Relaxed structures: La2MnNiO6

Films of La2MnNiO6 with (010) faces were cut to different thicknesses. Each has the bulk's composition, and bare surfaces. The in-plane lattice was held at the bulk's, and all atoms relaxed.

The (010) surface of La2MnNiO6 (P21/c), 5.4 Å film, spin-polarized, relaxed in HSE06:
20
Lattice="5.4916 -0.0023 0 -0.0193 7.7221 0 0 0 18.1963" pbc="T T F"
O 1.533 3.977 6.77
O 1.793 7.627 6.764
La 2.533 1.907 7.543
O 5.169 5.715 7.816
La 2.627 5.798 7.829
Ni 0.156 7.664 7.841
O 0.207 2.003 7.865
Mn 0.11 3.909 7.871
O 3.888 3.647 8.611
O 3.845 0.216 8.832
O 1.09 4.078 9.364
O 1.132 7.509 9.585
Mn 2.866 0.047 10.326
O 2.943 5.863 10.332
O 2.432 1.855 10.38
La 5.382 1.936 10.368
Ni 2.911 3.801 10.356
La 5.27 5.767 10.653
O 4.288 0.115 11.427
O 4.548 3.765 11.432

The (010) surface of La2MnNiO6 (P21/c), 5.4 Å film, spin-polarized, relaxed in PBEsol:
20
Lattice="5.4548 0 0 -0.0159 7.6577 0 0 0 18.1963" pbc="T T F"
O 1.578 3.922 6.77
O 1.707 7.578 6.785
La 2.524 1.887 7.665
O 0.138 1.948 7.828
Mn 0.123 3.865 7.828
Ni 0.121 7.63 7.832
O 5.182 5.712 7.861
La 2.586 5.763 7.858
O 3.89 3.657 8.694
O 3.884 0.154 8.813
O 1.148 3.983 9.383
O 1.154 7.486 9.502
O 2.462 1.883 10.335
La 5.321 1.934 10.338
Mn 2.858 0.036 10.368
Ni 2.856 3.802 10.364
O 2.857 5.777 10.368
La 5.243 5.716 10.531
O 4.314 0.093 11.427
O 4.442 3.749 11.412

The (010) surface of La2MnNiO6 (P21/c), 5.4 Å film, spin-polarized, relaxed in r2SCAN:
20
Lattice="5.4947 -0.0006 0 -0.0169 7.7242 0 0 0 18.1963" pbc="T T F"
O 1.552 3.967 6.756
O 1.763 7.639 6.765
La 2.545 1.906 7.577
O 0.171 1.987 7.841
O 5.206 5.737 7.832
La 2.619 5.805 7.823
Ni 0.141 7.681 7.839
Mn 0.116 3.904 7.857
O 3.899 3.674 8.644
O 3.874 0.182 8.828
O 1.118 4.045 9.369
O 1.143 7.536 9.553
Mn 2.872 0.041 10.339
O 2.468 1.875 10.364
La 5.375 1.943 10.373
Ni 2.897 3.819 10.357
O 2.91 5.849 10.356
La 5.284 5.768 10.62
O 4.307 0.104 11.44
O 4.519 3.776 11.431

The (010) surface of La2MnNiO6 (P21/c), 5.4 Å film, spin-polarized, relaxed in r2SCAN+rVV10:
20
Lattice="5.4801 0.0002 0 -0.0158 7.6945 0 0 0 18.1963" pbc="T T F"
O 1.555 3.942 6.753
O 1.766 7.619 6.763
La 2.541 1.899 7.615
O 0.139 1.975 7.825
Mn 0.114 3.883 7.844
O 5.208 5.719 7.828
La 2.606 5.785 7.825
Ni 0.137 7.658 7.823
O 3.896 3.68 8.668
O 3.872 0.161 8.841
O 1.124 4.008 9.355
O 1.148 7.527 9.528
Mn 2.862 0.036 10.352
O 2.476 1.872 10.368
La 5.353 1.938 10.371
Ni 2.885 3.81 10.373
O 2.871 5.822 10.371
La 5.273 5.747 10.581
O 4.303 0.095 11.443
O 4.514 3.771 11.433

The (010) surface of La2MnNiO6 (P21/c), 8.1 Å film, spin-polarized, relaxed in HSE06:
30
Lattice="5.4916 -0.0023 0 -0.0193 7.7221 0 0 0 20.9007" pbc="T T F"
O 1.928 7.628 6.709
O 1.645 3.96 6.801
La 2.64 1.868 7.598
O 5.187 5.684 7.601
Ni 0.206 7.629 7.684
O 0.241 1.992 7.791
Mn 0.164 3.917 7.812
La 2.749 5.817 7.831
O 3.982 3.645 8.753
O 3.927 0.182 8.926
O 1.088 4.117 9.329
O 1.232 7.441 9.362
La 5.441 1.875 10.226
O 2.403 1.859 10.384
Mn 2.746 -0.001 10.45
Ni 2.736 3.86 10.45
O 3.07 5.861 10.516
La 0.031 5.845 10.674
O 4.24 0.279 11.539
O 4.384 3.603 11.571
O 1.545 7.538 11.974
O 1.49 4.075 12.148
La 2.723 1.903 13.07
Mn 5.308 3.803 13.088
O 5.232 5.728 13.11
Ni 5.267 0.09 13.217
O 0.285 2.035 13.299
La 2.833 5.851 13.302
O 3.827 3.76 14.1
O 3.544 0.091 14.191

The (010) surface of La2MnNiO6 (P21/c), 8.1 Å film, spin-polarized, relaxed in PBEsol:
30
Lattice="5.4548 0 0 -0.0159 7.6577 0 0 0 20.9007" pbc="T T F"
O 1.878 7.566 6.74
O 1.668 3.914 6.812
La 2.639 1.852 7.657
O 5.184 5.672 7.655
Ni 0.201 7.581 7.721
O 0.224 1.951 7.808
Mn 0.182 3.877 7.821
La 2.734 5.766 7.866
O 3.967 3.634 8.809
O 3.932 0.155 8.935
O 1.129 4.062 9.36
O 1.219 7.395 9.352
La 5.417 1.877 10.254
O 2.416 1.871 10.356
Mn 2.727 0 10.45
Ni 2.719 3.829 10.45
O 3.023 5.787 10.544
La 0.022 5.781 10.647
O 4.22 0.262 11.549
O 4.31 3.596 11.541
O 1.507 7.503 11.966
O 1.472 4.023 12.091
La 2.705 1.892 13.034
Mn 5.257 3.781 13.08
O 5.215 5.707 13.092
Ni 5.237 0.076 13.18
O 0.255 1.986 13.246
La 2.8 5.806 13.244
O 3.771 3.744 14.089
O 3.56 0.092 14.161

The (010) surface of La2MnNiO6 (P21/c), 8.1 Å film, spin-polarized, relaxed in r2SCAN:
30
Lattice="5.4947 -0.0006 0 -0.0169 7.7242 0 0 0 20.9007" pbc="T T F"
O 1.908 7.641 6.71
O 1.661 3.948 6.789
La 2.658 1.87 7.617
O 5.224 5.707 7.627
Ni 0.2 7.648 7.695
O 0.218 1.981 7.792
Mn 0.172 3.911 7.811
La 2.749 5.82 7.82
O 3.991 3.675 8.781
O 3.952 0.155 8.927
O 1.119 4.095 9.338
O 1.235 7.463 9.348
La 5.459 1.884 10.26
O 2.438 1.875 10.368
Mn 2.747 0 10.45
Ni 2.739 3.862 10.45
O 3.039 5.849 10.533
La 0.019 5.84 10.64
O 4.243 0.261 11.553
O 4.358 3.628 11.563
O 1.526 7.569 11.974
O 1.487 4.049 12.12
La 2.729 1.904 13.08
Mn 5.305 3.812 13.09
O 5.259 5.742 13.109
Ni 5.277 0.076 13.205
O 0.254 2.016 13.273
La 2.82 5.853 13.283
O 3.817 3.775 14.112
O 3.57 0.083 14.191

The (010) surface of La2MnNiO6 (P21/c), 8.1 Å film, spin-polarized, relaxed in r2SCAN+rVV10:
30
Lattice="5.4801 0.0002 0 -0.0158 7.6945 0 0 0 20.9007" pbc="T T F"
O 1.914 7.618 6.713
O 1.665 3.923 6.793
La 2.662 1.863 7.643
O 5.223 5.689 7.628
Ni 0.203 7.623 7.692
O 0.204 1.97 7.8
Mn 0.174 3.893 7.812
La 2.742 5.796 7.825
O 3.989 3.678 8.798
O 3.957 0.136 8.943
O 1.124 4.076 9.336
O 1.239 7.438 9.339
La 5.453 1.877 10.277
O 2.446 1.871 10.354
Mn 2.74 0 10.45
Ni 2.732 3.847 10.45
O 3.018 5.824 10.546
La 0.011 5.818 10.624
O 4.225 0.257 11.561
O 4.341 3.619 11.564
O 1.507 7.559 11.958
O 1.476 4.017 12.103
La 2.722 1.899 13.076
Mn 5.29 3.802 13.089
O 5.261 5.724 13.1
Ni 5.261 0.071 13.208
O 0.241 2.006 13.273
La 2.802 5.832 13.258
O 3.799 3.772 14.108
O 3.55 0.076 14.187

The (010) surface of La2MnNiO6 (P21/c), 10.8 Å film, spin-polarized, relaxed in HSE06:
40
Lattice="5.4916 -0.0023 0 -0.0193 7.7221 0 0 0 23.605" pbc="T T F"
O 1.875 7.64 6.701
O 1.6 3.974 6.775
La 2.59 1.88 7.572
O 5.144 5.697 7.62
Ni 0.16 7.648 7.696
O 0.211 2.003 7.779
Mn 0.124 3.919 7.795
La 2.699 5.828 7.809
O 3.947 3.632 8.733
O 3.889 0.23 8.92
O 1.052 4.112 9.306
O 1.186 7.457 9.374
La 5.375 1.907 10.24
O 2.367 1.859 10.431
Ni 2.736 3.872 10.402
O 3.054 5.865 10.388
Mn 2.709 7.707 10.437
La 5.438 5.824 10.649
O 4.217 0.258 11.579
O 4.332 3.608 11.642
O 1.462 4.12 12.026
O 1.577 7.47 11.963
La 2.702 1.964 12.956
Ni 0 0.012 13.203
O 0.318 2.005 13.217
Mn 5.464 3.845 13.168
O 5.103 5.719 13.174
La 2.62 5.769 13.365
O 3.941 3.594 14.231
O 3.808 0.25 14.299
O 1.134 4.092 14.685
O 1.192 7.494 14.872
Mn 2.879 0.057 15.81
La 5.454 1.966 15.796
O 2.947 5.863 15.826
Ni 2.915 3.786 15.909
O 2.408 1.837 15.985
La 5.326 5.74 16.033
O 4.356 0.112 16.83
O 4.63 3.777 16.904

The (010) surface of La2MnNiO6 (P21/c), 10.8 Å film, spin-polarized, relaxed in PBEsol:
40
Lattice="5.4548 0 0 -0.0159 7.6577 0 0 0 23.605" pbc="T T F"
O 1.827 7.579 6.747
O 1.62 3.928 6.803
La 2.58 1.865 7.662
O 5.138 5.686 7.706
Ni 0.155 7.601 7.742
O 0.18 1.96 7.804
Mn 0.135 3.878 7.818
La 2.677 5.778 7.86
O 3.934 3.619 8.819
O 3.893 0.2 8.949
O 1.093 4.05 9.349
O 1.172 7.42 9.374
La 5.344 1.903 10.278
O 2.375 1.872 10.423
Ni 2.711 3.841 10.423
O 3 5.791 10.435
Mn 2.695 7.649 10.457
La 5.392 5.771 10.622
O 4.194 0.24 11.61
O 4.26 3.605 11.64
O 1.458 4.069 11.995
O 1.525 7.433 11.965
La 2.672 1.942 12.983
Mn 5.431 3.82 13.148
Ni 5.446 0.012 13.182
O 0.281 1.962 13.17
O 5.095 5.7 13.182
La 2.609 5.732 13.327
O 3.907 3.591 14.231
O 3.828 0.221 14.256
O 1.157 4.029 14.656
O 1.198 7.448 14.786
La 5.413 1.949 15.745
Mn 2.87 0.049 15.787
O 2.899 5.789 15.801
O 2.419 1.857 15.899
Ni 2.89 3.772 15.863
La 5.299 5.694 15.943
O 4.355 0.099 16.802
O 4.562 3.75 16.858

The (010) surface of La2MnNiO6 (P21/c), 10.8 Å film, spin-polarized, relaxed in r2SCAN:
40
Lattice="5.4947 -0.0006 0 -0.0169 7.7242 0 0 0 23.605" pbc="T T F"
O 1.856 7.65 6.705
O 1.614 3.963 6.766
La 2.602 1.881 7.603
O 5.178 5.719 7.657
Ni 0.154 7.665 7.707
O 0.183 1.99 7.778
Mn 0.129 3.912 7.794
La 2.696 5.83 7.804
O 3.957 3.658 8.769
O 3.915 0.201 8.928
O 1.083 4.085 9.313
O 1.189 7.483 9.359
La 5.387 1.913 10.275
O 2.398 1.875 10.422
Ni 2.732 3.872 10.407
O 3.022 5.851 10.416
Mn 2.712 7.713 10.444
La 5.43 5.824 10.61
O 4.217 0.237 11.602
O 4.306 3.637 11.643
O 1.462 4.1 12.003
O 1.55 7.5 11.962
La 2.691 1.962 12.995
Ni 5.488 0.01 13.198
O 0.283 1.99 13.189
Mn 5.467 3.851 13.161
O 5.137 5.737 13.183
La 2.631 5.776 13.33
O 3.945 3.621 14.246
O 3.839 0.223 14.292
O 1.159 4.063 14.677
O 1.201 7.521 14.836
Mn 2.885 0.049 15.811
La 5.452 1.967 15.801
O 2.922 5.852 15.827
O 2.44 1.858 15.949
Ni 2.91 3.803 15.898
La 5.341 5.742 16.002
O 4.369 0.1 16.839
O 4.612 3.787 16.9

The (010) surface of La2MnNiO6 (P21/c), 10.8 Å film, spin-polarized, relaxed in r2SCAN+rVV10:
40
Lattice="5.4801 0.0002 0 -0.0158 7.6945 0 0 0 23.605" pbc="T T F"
O 1.86 7.625 6.716
O 1.615 3.94 6.776
La 2.601 1.873 7.637
O 5.174 5.702 7.672
Ni 0.153 7.641 7.71
O 0.165 1.979 7.786
Mn 0.128 3.892 7.8
La 2.687 5.807 7.817
O 3.953 3.657 8.792
O 3.917 0.187 8.949
O 1.086 4.061 9.316
O 1.191 7.464 9.358
La 5.376 1.908 10.295
O 2.401 1.871 10.424
Ni 2.723 3.857 10.414
O 3 5.827 10.434
Mn 2.704 7.685 10.452
La 5.412 5.803 10.598
O 4.198 0.23 11.615
O 4.283 3.634 11.65
O 1.45 4.078 11.99
O 1.535 7.481 11.955
La 2.679 1.956 13.007
Ni 5.471 0.01 13.191
O 0.268 1.979 13.171
Mn 5.452 3.837 13.154
O 5.133 5.718 13.181
La 2.628 5.755 13.31
O 3.939 3.617 14.247
O 3.834 0.213 14.289
O 1.169 4.034 14.656
O 1.205 7.504 14.813
Mn 2.876 0.045 15.806
La 5.435 1.959 15.788
O 2.898 5.826 15.819
O 2.442 1.854 15.933
Ni 2.901 3.794 15.895
La 5.333 5.721 15.968
O 4.363 0.093 16.829
O 4.608 3.778 16.889
